Relaxed structures: In5AlAs2Sb4

In In5AlAs2Sb4, one In atom in 10 (site 1 of 5) was replaced by Sn, Hf or Pb. All runs used one cell of 24 atoms, in which the atoms and the lattice relaxed.

In5AlAs2Sb4 (Pm), relaxed in r2SCAN+rVV10:
{"group": "Pm", "cell": {"a": 7.728, "b": 4.466, "c": 10.925, "beta": 90.13}, "sites": [["Al", "1b", 0.502, 0.5, 0.0058], ["As", "1a", 0.9948, 0, 0.7412], ["As", "1b", 0.8348, 0.5, 0.4185], ["In", "1a", 0.3228, 0, 0.6768], ["In", "1a", 0.6799, 0, 0.3402], ["In", "1a", 0.9969, 0, 0.9827], ["In", "1b", 0.1548, 0.5, 0.3329], ["In", "1b", 0.8423, 0.5, 0.6614], ["Sb", "1a", 0.3338, 0, 0.4209], ["Sb", "1a", 0.6608, 0, 0.082], ["Sb", "1b", 0.1725, 0.5, 0.0749], ["Sb", "1b", 0.5047, 0.5, 0.7627]]}

Sn substituting for In (site 1 of 5) in In5AlAs2Sb4 (Pm), 1 in 10, relaxed in r2SCAN:
24
Lattice="7.8027 4.5127 0.0027 -7.8027 4.5127 -0.0027 0.0039 4.5127 10.9987" pbc="T T T"
Al 3.883 2.275 0.027
Al 3.883 6.751 0.027
Sb -1.36 2.292 0.84
Sb -1.36 6.733 0.84
Sb -5.091 4.513 0.922
Sb 2.661 4.513 0.906
In -1.201 2.25 3.695
In -1.201 6.776 3.695
In 2.486 4.513 3.76
In 2.488 9.025 3.781
Sb -2.597 4.513 4.61
As -6.51 6.772 4.605
As 1.293 6.766 4.608
Sb -2.609 9.025 4.615
In 1.224 6.777 7.286
In 1.224 11.274 7.286
In -2.521 9.025 7.431
In 5.264 9.025 7.433
As 0.022 4.513 8.145
As 0.031 9.025 8.139
Sb -3.933 6.774 8.363
Sb 3.869 6.764 8.365
Sn 0.036 4.513 10.826
In 0.061 9.025 10.781

Sn substituting for In (site 1 of 5) in In5AlAs2Sb4 (Pm), 1 in 10, relaxed in PBEsol:
24
Lattice="7.7646 4.4932 0.0027 -7.7646 4.4932 -0.0027 0.0038 4.4932 10.939" pbc="T T T"
Al 3.862 2.266 0.026
Al 3.862 6.72 0.026
Sb -1.35 2.287 0.836
Sb -1.35 6.699 0.836
Sb -5.071 4.493 0.921
Sb 2.648 4.493 0.91
In -1.195 2.238 3.673
In 2.472 4.493 3.744
In -1.195 6.749 3.673
In 2.472 8.986 3.766
Sb -2.584 4.493 4.577
As -6.478 6.744 4.584
As 1.286 6.736 4.587
Sb -2.598 8.986 4.588
In 1.219 6.747 7.251
In 1.219 11.226 7.251
In -2.509 8.986 7.389
In 5.237 8.986 7.389
As 0.023 4.493 8.098
As 0.032 8.986 8.09
Sb -3.914 6.744 8.31
Sb 3.851 6.735 8.313
In 0.068 8.986 10.719
Sn 0.033 4.493 10.77

Sn substituting for In (site 1 of 5) in In5AlAs2Sb4 (Pm), 1 in 10, relaxed in r2SCAN+rVV10:
24
Lattice="7.7697 4.4924 0.0062 -7.7697 4.4924 -0.0062 0.0087 4.4924 10.9357" pbc="T T T"
Al 3.866 2.265 0.032
Al 3.866 6.72 0.032
Sb -1.352 2.283 0.831
Sb -1.352 6.702 0.831
Sb -5.067 4.492 0.922
Sb 2.648 4.492 0.908
In -1.192 2.239 3.67
In 2.477 4.492 3.746
In -1.192 6.746 3.67
In 2.48 8.985 3.77
Sb -2.583 4.492 4.58
As -6.48 6.742 4.575
As 1.289 6.735 4.581
Sb -2.596 8.985 4.584
In 1.22 6.745 7.244
In 1.22 11.224 7.244
In -2.508 8.985 7.387
In 5.243 8.985 7.394
As 0.024 4.492 8.096
As 0.035 8.985 8.086
Sb -3.918 6.744 8.311
Sb 3.852 6.733 8.317
In 0.07 8.985 10.714
Sn 0.047 4.492 10.765

Hf substituting for In (site 1 of 5) in In5AlAs2Sb4 (Pm), 1 in 10, spin-polarized, relaxed in r2SCAN:
24
Lattice="7.8055 4.4922 -0.0052 -7.8055 4.4922 0.0052 -0.0073 4.4922 10.955" pbc="T T T"
Al -3.933 6.744 0.075
Al 3.872 6.732 0.07
Sb -1.353 2.178 0.815
Sb -1.353 6.806 0.815
Sb -5.193 4.492 0.892
Sb 2.63 4.492 0.897
In -1.208 2.238 3.671
In 2.49 4.492 3.736
In -1.208 6.747 3.671
In 2.504 8.984 3.748
Sb -2.597 4.492 4.606
As -6.516 6.735 4.582
As 1.29 6.741 4.577
Sb -2.619 8.984 4.607
In 1.248 6.774 7.24
In 1.248 11.195 7.24
In -2.517 8.984 7.414
In 5.282 8.984 7.419
As 0.064 4.492 8.1
As 0.027 8.984 8.136
Sb -3.931 6.741 8.361
Sb 3.875 6.736 8.356
Hf 0.026 4.492 10.687
In -0.014 8.984 10.795

Hf substituting for In (site 1 of 5) in In5AlAs2Sb4 (Pm), 1 in 10, spin-polarized, relaxed in PBEsol:
24
Lattice="7.779 4.4768 -0.0022 -7.779 4.4768 0.0022 -0.0032 4.4768 10.8705" pbc="T T T"
Al 3.85 2.255 0.067
Al 3.85 6.699 0.067
Sb -1.353 2.156 0.803
Sb -1.353 6.798 0.803
Sb -5.17 4.477 0.885
Sb 2.605 4.477 0.897
In -1.196 2.222 3.648
In -1.196 6.732 3.648
In 2.477 4.477 3.721
In 2.509 8.954 3.736
As -6.487 6.708 4.544
As 1.292 6.723 4.542
Sb -2.573 4.477 4.564
Sb -2.615 8.954 4.565
In 1.245 6.759 7.196
In 1.245 11.148 7.196
In -2.503 4.477 7.374
In -2.51 8.954 7.356
As 0.078 4.477 8.026
As 0.021 8.954 8.068
Sb -3.914 6.716 8.284
Sb 3.865 6.714 8.281
Hf 0.043 4.477 10.596
In -0.025 8.954 10.711

Hf substituting for In (site 1 of 5) in In5AlAs2Sb4 (Pm), 1 in 10, spin-polarized, relaxed in r2SCAN+rVV10:
24
Lattice="7.7702 4.4721 -0.0055 -7.7702 4.4721 0.0055 -0.0078 4.4721 10.8975" pbc="T T T"
Al -3.919 6.713 0.081
Al 3.851 6.703 0.076
Sb -1.347 2.168 0.81
Sb -1.347 6.777 0.81
Sb -5.174 4.472 0.894
Sb 2.615 4.472 0.897
In -1.202 2.228 3.65
In 2.476 4.472 3.721
In -1.202 6.717 3.65
In 2.493 8.944 3.733
Sb -2.585 4.472 4.583
As -6.486 6.704 4.556
As 1.284 6.712 4.551
Sb -2.609 8.944 4.582
In 1.245 6.748 7.2
In 1.245 11.141 7.2
In -2.506 8.944 7.376
In 5.26 8.944 7.384
As 0.071 4.472 8.04
As 0.027 8.944 8.093
Sb -3.914 6.71 8.319
Sb 3.856 6.706 8.313
Hf 0.027 4.472 10.62
In -0.015 8.944 10.739

Pb substituting for In (site 1 of 5) in In5AlAs2Sb4 (Pm), 1 in 10, relaxed in r2SCAN:
24
Lattice="7.8168 4.5109 0.0029 -7.8168 4.5109 -0.0029 0.004 4.5109 11.0511" pbc="T T T"
Al 3.896 2.276 0.039
Al 3.896 6.746 0.039
Sb -1.391 2.327 0.877
Sb 2.653 4.511 0.906
Sb -1.391 6.695 0.877
Sb -5.013 4.511 0.958
In -1.218 2.261 3.722
In -1.218 6.761 3.722
In 2.495 4.511 3.764
In 2.505 9.022 3.786
As -6.524 6.763 4.606
As 1.293 6.77 4.609
Sb -2.617 9.022 4.644
Sb -2.616 4.511 4.669
In 1.232 6.779 7.285
In 1.232 11.265 7.285
In -2.525 9.022 7.467
In 5.266 9.022 7.482
As 0.026 4.511 8.084
As 0.032 9.022 8.184
Sb -3.948 6.775 8.418
Sb 3.869 6.758 8.421
In 0.041 9.022 10.84
Pb 0.071 4.511 10.877

Pb substituting for In (site 1 of 5) in In5AlAs2Sb4 (Pm), 1 in 10, relaxed in PBEsol:
24
Lattice="7.782 4.499 0.0025 -7.782 4.499 -0.0025 0.0035 4.499 10.9624" pbc="T T T"
Al 3.874 2.269 0.032
Al 3.874 6.729 0.032
Sb -1.379 2.336 0.865
Sb 2.65 4.499 0.908
Sb -1.379 6.662 0.865
Sb -5.007 4.499 0.957
In -1.21 2.253 3.694
In 2.483 4.499 3.749
In -1.21 6.745 3.694
In 2.486 8.998 3.777
Sb -2.601 4.499 4.618
As -6.494 6.75 4.568
As 1.288 6.747 4.571
Sb -2.603 8.998 4.596
In 1.223 6.757 7.236
In 1.223 11.239 7.236
In -2.513 8.998 7.404
In 5.24 8.998 7.423
As 0.023 4.499 8.042
As 0.035 8.998 8.103
Sb 3.851 6.737 8.337
Sb -3.931 6.76 8.335
In 0.064 8.998 10.739
Pb 0.054 4.499 10.807

Pb substituting for In (site 1 of 5) in In5AlAs2Sb4 (Pm), 1 in 10, relaxed in r2SCAN+rVV10:
24
Lattice="7.7775 4.4875 0.0047 -7.7775 4.4875 -0.0047 0.0066 4.4875 10.995" pbc="T T T"
Al 3.876 2.268 0.044
Al 3.876 6.707 0.044
Sb -1.38 2.309 0.869
Sb 2.633 4.487 0.908
Sb -1.38 6.666 0.869
Sb -4.977 4.487 0.959
In -1.212 2.249 3.698
In 2.481 4.487 3.75
In -1.212 6.726 3.698
In 2.493 8.975 3.77
Sb -2.603 4.487 4.648
As -6.491 6.727 4.58
As 1.286 6.736 4.584
Sb -2.605 8.975 4.62
In 1.227 6.744 7.246
In 1.227 11.206 7.246
In -2.513 8.975 7.43
In 5.239 8.975 7.45
As 0.029 4.487 8.036
As 0.034 8.975 8.139
Sb -3.931 6.74 8.376
Sb 3.846 6.722 8.38
Pb 0.089 4.487 10.817
In 0.041 8.975 10.783
